Relaxed structures: InGaSe2

In InGaSe2, every Se atom was replaced by S or Te. Each began in the structure of InGaSe2, and the atoms and the lattice relaxed within its symmetry.

InGaSe2 (P-6m2), relaxed in LDA (GPAW):
{"group": "P-6m2", "cell": {"a": 3.841, "c": 15.935}, "sites": [["Ga", "2g", 0, 0, 0.0758], ["In", "2i", "2/3", "1/3", 0.4144], ["Se", "2h", "1/3", "2/3", 0.3303], ["Se", "2i", "2/3", "1/3", 0.1457]]}

InGaSe2 (P-6m2), relaxed in optB88-vdW (SIESTA):
{"group": "P-6m2", "cell": {"a": 3.976, "c": 16.362}, "sites": [["Ga", "2g", 0, 0, 0.0757], ["In", "2i", "2/3", "1/3", 0.4138], ["Se", "2h", "1/3", "2/3", 0.3303], ["Se", "2i", "2/3", "1/3", 0.1445]]}

InGaS2 (P-6m2), relaxed in LDA (GPAW):
{"group": "P-6m2", "cell": {"a": 3.681, "c": 15.436}, "sites": [["Ga", "2g", 0, 0, 0.0784], ["In", "2i", "2/3", "1/3", 0.4116], ["S", "2h", "1/3", "2/3", 0.3304], ["S", "2i", "2/3", "1/3", 0.145]]}

InGaS2 (P-6m2), relaxed in optB88-vdW (SIESTA):
{"group": "P-6m2", "cell": {"a": 3.798, "c": 15.773}, "sites": [["Ga", "2g", 0, 0, 0.0784], ["In", "2i", "2/3", "1/3", 0.4107], ["S", "2h", "1/3", "2/3", 0.3289], ["S", "2i", "2/3", "1/3", 0.1446]]}

InGaTe2 (P-6m2), relaxed in LDA (GPAW):
{"group": "P-6m2", "cell": {"a": 4.135, "c": 16.64}, "sites": [["Ga", "2g", 0, 0, 0.0725], ["In", "2i", "2/3", "1/3", 0.4182], ["Te", "2h", "1/3", "2/3", 0.332], ["Te", "2i", "2/3", "1/3", 0.1448]]}

InGaTe2 (P-6m2), relaxed in optB88-vdW (SIESTA):
{"group": "P-6m2", "cell": {"a": 4.275, "c": 17.206}, "sites": [["Ga", "2g", 0, 0, 0.072], ["In", "2i", "2/3", "1/3", 0.4181], ["Te", "2h", "1/3", "2/3", 0.3323], ["Te", "2i", "2/3", "1/3", 0.1436]]}

InGaS2 (P-6m2), held on the lattice of InGaSe2, relaxed in LDA (GPAW):
{"group": "P-6m2", "cell": {"a": 3.844, "c": 15.92}, "sites": [["Ga", "2g", 0, 0, 0.0765], ["In", "2i", "2/3", "1/3", 0.4135], ["S", "2h", "1/3", "2/3", 0.3403], ["S", "2i", "2/3", "1/3", 0.1362]]}

InGaS2 (P-6m2), held on the lattice of InGaSe2, relaxed in optB88-vdW (SIESTA):
{"group": "P-6m2", "cell": {"a": 3.976, "c": 16.362}, "sites": [["Ga", "2g", 0, 0, 0.0766], ["In", "2i", "2/3", "1/3", 0.4127], ["S", "2h", "1/3", "2/3", 0.339], ["S", "2i", "2/3", "1/3", 0.1363]]}
